Zr2Ag2Mg3Sn (Fmmm)

This crystal was built from ZrAgIn2 (P4/mmm) by replacing 25% of the In by Sn in an ordered pattern, then replacing In by Mg.

Our DFT code relaxed the cell in r2SCAN, with our DFT code's soft PAW datasets, plane waves to 500 eV, Gaussian smearing of 0.1 eV. A copy was also relaxed with the hybrid HSE06 (our DFT code), PBEsol (our DFT code) and the machine-learned potential SevenNet-0.

Computing times, on virtual CPUs of a shared AMD EPYC server
Method | k-points | One run
r2SCAN (our DFT code) | 9×9×9 | 2 min on 1 CPU
r2SCAN (VASP) | 9×9×9 | not given
PBEsol (our DFT code) | 9×9×9 | 81 s on 1 CPU
r2SCAN+SOC (our DFT code) | 9×9×9 | 3.4 min on 4 CPUs
rMS-RPBEl (VASP) | 9×9×9 | not given
HSE06 (our DFT code) | 7×7×7 | 60 s on 8 CPUs
HISS (our DFT code) | 7×7×7 | 62 s on 8 CPUs
SevenNet-0 | n/a | under 1 s on 1 CPU
One run is the wall time to compute the 8-atom cell from scratch, at fixed geometry with those k-points, plus any analysis of its bands, orbitals and charges, which differs between methods.

HSE06 tends to make a metal's bands too wide and its moments too large, so a GGA is often nearer to measurement. The density of states is a broadened average over interpolated bands, and can be 20% or more from the value at the Fermi level itself.

Formation energy (eV/atom): r2SCAN gives −0.147, HSE06 gives −0.151, PBEsol gives −0.178, SevenNet-0 gives −0.130
Volume per atom (Å³): r2SCAN gives 20.40, HSE06 gives 20.49, PBEsol gives 19.87, SevenNet-0 gives 20.72
Bulk modulus (GPa): PBEsol gives 82, SevenNet-0 gives 77
Density of states at E_F (states/eV per atom): r2SCAN gives 0.57, HSE06 gives 0.49, PBEsol gives 0.61
Shear modulus (GPa): PBEsol gives 36, SevenNet-0 gives 23
Debye temperature from elasticity (K): PBEsol gives 297, SevenNet-0 gives 239

It has no band gap in r2SCAN, and the states at the Fermi level are mainly Zr d. It has none in HSE06 or HISS either.

At 0 K, SevenNet-0 finds a vibration that is very soft or unstable.

Orthorhombic, Fmmm (No. 69), with a = 8.244 Å, b = 8.576 Å, c = 9.234 Å
Zr 8e (1/4, 1/4, 0)
Ag 8c (0, 1/4, 1/4)
Sn 4a (0, 0, 0)
Mg 4b (0, 0, 1/2), 8d (1/4, 0, 1/4)